Relaxed structures: ScPt2Zn

Films of ScPt2Zn with (100) faces were cut to different thicknesses. Each has the bulk's composition, and bare surfaces. The in-plane lattice was held at the bulk's, and all atoms relaxed.

ScPt2Zn (I-4m2), relaxed in PBEsol (VASP):
{"group": "I-4m2", "cell": {"a": 3.811, "c": 8.485}, "sites": [["Pt", "2b", 0, 0, 0.5], ["Pt", "2d", 0, 0.5, 0.75], ["Sc", "2a", 0, 0, 0], ["Zn", "2c", 0, 0.5, 0.25]]}

The (100) surface of ScPt2Zn (I-4m2), 3.8 Å film, relaxed in r2SCAN (VASP):
8
Lattice="8.5886 0 0 0 3.8318 0 0 0 14.9034" pbc="T T F"
Zn 7.515 0 5.606
Sc 3.221 1.916 6.717
Pt 0.295 1.916 6.84
Pt 6.147 1.916 6.84
Pt 1.853 0 8.063
Pt 4.589 0 8.063
Sc 7.515 0 8.186
Zn 3.22 1.916 9.297

The (100) surface of ScPt2Zn (I-4m2), 3.8 Å film, relaxed in PBEsol (VASP):
8
Lattice="8.4854 0 0 0 3.8112 0 0 0 14.9034" pbc="T T F"
Zn 7.424 0 5.624
Sc 3.183 1.906 6.708
Pt 0.294 1.906 6.85
Pt 6.07 1.906 6.851
Pt 1.827 0 8.053
Pt 4.537 0 8.054
Sc 7.426 0 8.196
Zn 3.181 1.906 9.28

The (100) surface of ScPt2Zn (I-4m2), 5.7 Å film, relaxed in r2SCAN (VASP):
12
Lattice="8.5886 0 0 0 3.8318 0 0 0 16.8068" pbc="T T F"
Pt 0 1.916 6.513
Sc 4.167 1.916 6.471
Pt 2.163 0 6.618
Zn 6.586 0 6.55
Sc 0.011 0 8.403
Pt 4.324 0 8.403
Zn 2.105 1.916 8.403
Pt 6.378 1.916 8.403
Pt 2.163 0 10.189
Zn 6.586 0 10.257
Pt 0 1.916 10.294
Sc 4.167 1.916 10.336

The (100) surface of ScPt2Zn (I-4m2), 5.7 Å film, relaxed in PBEsol (VASP):
12
Lattice="8.4854 0 0 0 3.8112 0 0 0 16.8068" pbc="T T F"
Pt 0.003 1.906 6.52
Sc 4.118 1.906 6.483
Pt 2.126 0 6.63
Zn 6.516 0 6.551
Sc 0.008 0 8.403
Pt 4.27 0 8.403
Zn 2.081 1.906 8.403
Pt 6.298 1.906 8.403
Pt 2.126 0 10.177
Zn 6.516 0 10.256
Pt 0.003 1.906 10.287
Sc 4.118 1.906 10.324

The (100) surface of ScPt2Zn (I-4m2), 7.6 Å film, relaxed in r2SCAN (VASP):
16
Lattice="8.5886 0 0 0 3.8318 0 0 0 18.7102" pbc="T T F"
Zn 6.629 0 6.446
Pt 0.059 1.916 6.516
Sc 4.098 1.916 6.484
Pt 2.154 0 6.694
Pt 6.397 1.916 8.24
Sc 0.001 0 8.366
Pt 4.306 0 8.369
Zn 2.123 1.916 8.536
Zn 6.418 0 10.174
Pt 0.011 1.916 10.341
Sc 4.295 1.916 10.344
Pt 2.102 0 10.47
Pt 6.448 1.916 12.016
Pt 4.353 0 12.194
Sc 8.392 0 12.226
Zn 2.334 1.916 12.264

The (100) surface of ScPt2Zn (I-4m2), 7.6 Å film, relaxed in PBEsol (VASP):
16
Lattice="8.4854 0 0 0 3.8112 0 0 0 18.7102" pbc="T T F"
Zn 6.566 0 6.473
Pt 0.055 1.906 6.535
Sc 4.05 1.906 6.49
Pt 2.111 0 6.699
Pt 6.321 1.906 8.277
Sc 0.001 0 8.387
Pt 4.254 0 8.356
Zn 2.099 1.906 8.526
Zn 6.341 0 10.185
Sc 4.244 1.906 10.323
Pt 2.078 0 10.433
Pt 0.011 1.906 10.354
Pt 6.354 1.906 12.012
Pt 4.298 0 12.175
Sc 8.293 0 12.22
Zn 2.323 1.906 12.238
